Computed properties of AsGaSe2Te (Cm)

AsGaSe2Te was built from SbGaSe2Te (Cm; itself made from Sb2Se2Te by substitution) by replacing Sb by As.

rev-vdW-DF2: plane-wave DFT (VASP), gave the structure

Computing times, on virtual CPUs of a shared Intel Xeon server
Method | k-points | One run
rev-vdW-DF2 (VASP) | 9×5×9 | 3.1 min on 4 CPUs
r2SCAN (VASP) | 9×5×9 | 8.1 min on 4 CPUs
One run is the wall time to compute the 10-atom cell from scratch, at fixed geometry with those k-points, plus any analysis of its bands, orbitals and charges, which differs between methods.

The crystal is monoclinic (Cm). Its primitive cell in POSCAR format:
AsGaSe2Te
1.0
0 3.8568 0
-0.8029 0 6.6613
9.4751 -1.9284 -0.0259
Ga Se As Te
2 4 2 2
Direct
0.5806 0.1957 0.1612
0.9086 0.3005 0.8172
0.9972 0.0172 0.9944
0.6594 0.8873 0.3188
0.4923 0.479 0.9846
0.1565 0.3804 0.3131
0.0885 0.6921 0.1771
0.3958 0.8039 0.7916
0.815 0.5992 0.6299
0.3188 0.1157 0.6376

Property | rev-vdW-DF2
Formation energy (eV/atom) | −0.218
Volume per atom (Å³) | 24.34

It has no band gap in rev-vdW-DF2.